Relaxed structures: Al4BN4As

In Al4BN4As at 1 GPa, every As atom was replaced by P or Sb. Each began in the structure of Al4BN4As, and the atoms and the lattice relaxed at 1 GPa within its symmetry.

Al4BN4As (R3m), at 1 GPa, relaxed in r2SCAN (VASP):
{"group": "R3m", "cell": {"a": 2.952, "c": 46.143}, "sites": [["Al", "3a", 0, 0, 0.2182], ["Al", "3a", 0, 0, 0.3736], ["Al", "3a", 0, 0, 0.6069], ["Al", "3a", 0, 0, 0.8294], ["As", "3a", 0, 0, 0.4274], ["B", "3a", 0, 0, 0.9924], ["N", "3a", 0, 0, 0.0254], ["N", "3a", 0, 0, 0.2587], ["N", "3a", 0, 0, 0.6477], ["N", "3a", 0, 0, 0.8702]]}

Al4BN4P (R3m), at 1 GPa, relaxed in r2SCAN (VASP):
{"group": "R3m", "cell": {"a": 3.082, "c": 39.639}, "sites": [["Al", "3a", 0, 0, 0.1889], ["Al", "3a", 0, 0, 0.3959], ["Al", "3a", 0, 0, 0.6148], ["Al", "3a", 0, 0, 0.7926], ["B", "3a", 0, 0, 0.0019], ["N", "3a", 0, 0, 0.142], ["N", "3a", 0, 0, 0.3485], ["N", "3a", 0, 0, 0.7454], ["N", "3a", 0, 0, 0.9637], ["P", "3a", 0, 0, 0.5562]]}

Al4BN4P (R3m), at 1 GPa, relaxed in PBEsol (VASP):
{"group": "R3m", "cell": {"a": 3.062, "c": 40.032}, "sites": [["Al", "3a", 0, 0, 0.2079], ["Al", "3a", 0, 0, 0.3848], ["Al", "3a", 0, 0, 0.6043], ["Al", "3a", 0, 0, 0.8118], ["B", "3a", 0, 0, 0.9976], ["N", "3a", 0, 0, 0.0356], ["N", "3a", 0, 0, 0.2548], ["N", "3a", 0, 0, 0.6515], ["N", "3a", 0, 0, 0.8584], ["P", "3a", 0, 0, 0.4432]]}

Al4BN4Sb (R3m), at 1 GPa, relaxed in r2SCAN (VASP):
{"group": "R3m", "cell": {"a": 2.998, "c": 47.645}, "sites": [["Al", "3a", 0, 0, 0.1665], ["Al", "3a", 0, 0, 0.3932], ["Al", "3a", 0, 0, 0.6301], ["Al", "3a", 0, 0, 0.7798], ["B", "3a", 0, 0, 0.0093], ["N", "3a", 0, 0, 0.1268], ["N", "3a", 0, 0, 0.3536], ["N", "3a", 0, 0, 0.7404], ["N", "3a", 0, 0, 0.9772], ["Sb", "3a", 0, 0, 0.5731]]}

Al4BN4Sb (R3m), at 1 GPa, relaxed in PBEsol (VASP):
{"group": "R3m", "cell": {"a": 2.996, "c": 46.422}, "sites": [["Al", "3a", 0, 0, 0.1702], ["Al", "3a", 0, 0, 0.3936], ["Al", "3a", 0, 0, 0.6278], ["Al", "3a", 0, 0, 0.7819], ["B", "3a", 0, 0, 0.0085], ["N", "3a", 0, 0, 0.1293], ["N", "3a", 0, 0, 0.3528], ["N", "3a", 0, 0, 0.7413], ["N", "3a", 0, 0, 0.9756], ["Sb", "3a", 0, 0, 0.5691]]}
